Relaxed structures: TiV3

Films of TiV3 with (001) faces were cut to different thicknesses. Each has the bulk's composition, and bare surfaces. Indices refer to the conventional cell of the ordered crystal (Cmcm). On the cubic axes of the simpler crystal in which Ti and V aren't told apart, (001) is of the type {110}. The in-plane lattice was held at the bulk's, and all atoms relaxed.

TiV3 (Cmcm), relaxed in r2SCAN+rVV10:
{"group": "Cmcm", "cell": {"a": 6.152, "b": 8.703, "c": 4.218}, "sites": [["Ti", "4c", 0, 0.118, 0.75], ["V", "4c", 0, 0.3719, 0.25], ["V", "8g", 0.2247, 0.3789, 0.75]]}

The (001) surface of TiV3 (Cmcm), 4.2 Å film, relaxed in r2SCAN:
8
Lattice="5.3443 -0.003 0 -1.7809 5.0389 0 0 0 15.0943" pbc="T T F"
Ti 4.141 0.848 6.132
V 0.629 3.334 6.547
V 1.651 0.645 6.91
V 3.505 3.264 6.91
V 0.059 1.771 8.184
V 1.912 4.391 8.184
V 2.934 1.702 8.547
Ti -0.578 4.187 8.962

The (001) surface of TiV3 (Cmcm), 4.2 Å film, relaxed in PBEsol:
8
Lattice="5.2909 0.0001 0 -1.7602 4.9895 0 0 0 15.0943" pbc="T T F"
Ti 4.095 0.846 6.142
V 0.643 3.289 6.552
V 1.629 0.632 6.909
V 3.477 3.244 6.909
V 0.054 1.746 8.185
V 1.902 4.358 8.185
V 2.888 1.701 8.543
Ti -0.564 4.143 8.952

The (001) surface of TiV3 (Cmcm), 4.2 Å film, relaxed in r2SCAN+rVV10:
8
Lattice="5.3302 -0.0034 0 -1.7766 5.0255 0 0 0 15.0943" pbc="T T F"
Ti 4.121 0.852 6.119
V 0.633 3.32 6.549
V 1.638 0.636 6.91
V 3.498 3.266 6.91
V 0.055 1.756 8.184
V 1.916 4.386 8.184
V 2.92 1.702 8.545
Ti -0.567 4.17 8.975

The (001) surface of TiV3 (Cmcm), 6.3 Å film, relaxed in r2SCAN:
12
Lattice="5.3443 -0.003 0 -1.7809 5.0389 0 0 0 17.1885" pbc="T T F"
Ti 4.518 0.582 6.518
V 1.859 0.832 6.582
V 3.397 3.006 6.582
V 0.904 3.139 6.643
V 0.057 1.941 8.594
V 2.683 1.88 8.594
V 1.752 4.336 8.594
Ti -0.912 4.424 8.594
V 0.904 3.139 10.546
V 1.859 0.832 10.606
V 3.397 3.006 10.606
Ti 4.518 0.582 10.67

The (001) surface of TiV3 (Cmcm), 6.3 Å film, relaxed in PBEsol:
12
Lattice="5.2909 0.0001 0 -1.7602 4.9895 0 0 0 17.1885" pbc="T T F"
Ti 4.472 0.58 6.514
V 1.831 0.799 6.601
V 3.386 2.997 6.601
V 0.895 3.111 6.645
V 0.05 1.922 8.594
V 2.655 1.865 8.594
V 1.735 4.303 8.594
Ti -0.902 4.382 8.594
V 0.895 3.111 10.544
V 1.831 0.799 10.587
V 3.386 2.997 10.587
Ti 4.472 0.58 10.675

The (001) surface of TiV3 (Cmcm), 6.3 Å film, relaxed in r2SCAN+rVV10:
12
Lattice="5.3302 -0.0034 0 -1.7766 5.0255 0 0 0 17.1885" pbc="T T F"
Ti 4.506 0.58 6.515
V 1.856 0.822 6.584
V 3.396 2.998 6.584
V 0.895 3.135 6.644
V 0.054 1.936 8.594
V 2.676 1.874 8.594
V 1.746 4.327 8.594
Ti -0.911 4.413 8.594
V 0.895 3.135 10.545
V 1.856 0.822 10.605
V 3.396 2.998 10.605
Ti 4.506 0.58 10.674

The (001) surface of TiV3 (Cmcm), 8.4 Å film, relaxed in r2SCAN+rVV10:
16
Lattice="5.3302 -0.0034 0 -1.7766 5.0255 0 0 0 19.2828" pbc="T T F"
Ti 4.552 0.547 6.445
V 1.929 0.734 6.664
V 3.504 2.959 6.664
V 0.834 3.178 6.682
V 0.066 1.956 8.508
V 1.731 4.309 8.508
V 2.713 1.848 8.585
Ti -0.931 4.427 8.611
Ti 4.484 0.595 10.671
V 0.84 3.174 10.698
V 1.823 0.713 10.774
V 3.487 3.066 10.774
V 2.72 1.844 12.601
V 0.05 2.063 12.619
V 1.625 4.288 12.619
Ti -0.999 4.475 12.838

The (001) surface of TiV3 (Cmcm), 10.5 Å film, relaxed in r2SCAN:
20
Lattice="5.3443 -0.003 0 -1.7809 5.0389 0 0 0 21.3771" pbc="T T F"
Ti 4.521 0.58 6.451
V 1.903 0.763 6.625
V 3.477 2.987 6.625
V 0.833 3.189 6.67
V 0.048 1.958 8.521
V 1.733 4.339 8.521
V 2.699 1.869 8.557
Ti -0.936 4.441 8.582
Ti 4.514 0.584 10.689
V 1.879 0.823 10.689
V 3.413 2.99 10.689
V 0.83 3.191 10.689
V 2.699 1.869 12.82
Ti -0.936 4.441 12.795
V 0.048 1.958 12.856
V 1.733 4.339 12.856
V 0.833 3.189 14.707
V 1.903 0.763 14.752
V 3.477 2.987 14.752
Ti 4.521 0.58 14.926

The (001) surface of TiV3 (Cmcm), 10.5 Å film, relaxed in PBEsol:
20
Lattice="5.2909 0.0001 0 -1.7602 4.9895 0 0 0 21.3771" pbc="T T F"
Ti 4.462 0.587 6.479
V 1.866 0.75 6.651
V 3.445 2.981 6.651
V 0.83 3.156 6.692
V 0.043 1.937 8.549
V 1.719 4.305 8.549
V 2.67 1.855 8.584
Ti -0.919 4.394 8.593
Ti 4.472 0.579 10.689
V 1.868 0.774 10.689
V 3.422 2.97 10.689
V 0.836 3.152 10.689
V 0.043 1.937 12.828
V 2.67 1.855 12.793
V 1.719 4.305 12.828
Ti -0.919 4.394 12.784
V 1.866 0.75 14.726
V 3.445 2.981 14.726
V 0.83 3.156 14.685
Ti 4.462 0.587 14.898

The (001) surface of TiV3 (Cmcm), 10.5 Å film, relaxed in r2SCAN+rVV10:
20
Lattice="5.3302 -0.0034 0 -1.7766 5.0255 0 0 0 21.3771" pbc="T T F"
Ti 4.508 0.578 6.453
V 1.896 0.759 6.628
V 3.469 2.982 6.628
V 0.829 3.182 6.676
V 0.047 1.952 8.528
V 1.728 4.328 8.528
V 2.691 1.864 8.563
Ti -0.933 4.429 8.587
Ti 4.502 0.583 10.689
V 1.875 0.813 10.689
V 3.41 2.983 10.689
V 0.827 3.183 10.689
V 2.691 1.864 12.814
V 0.047 1.952 12.849
V 1.728 4.328 12.849
Ti -0.933 4.429 12.79
V 1.896 0.759 14.749
V 3.469 2.982 14.749
V 0.829 3.182 14.701
Ti 4.508 0.578 14.924
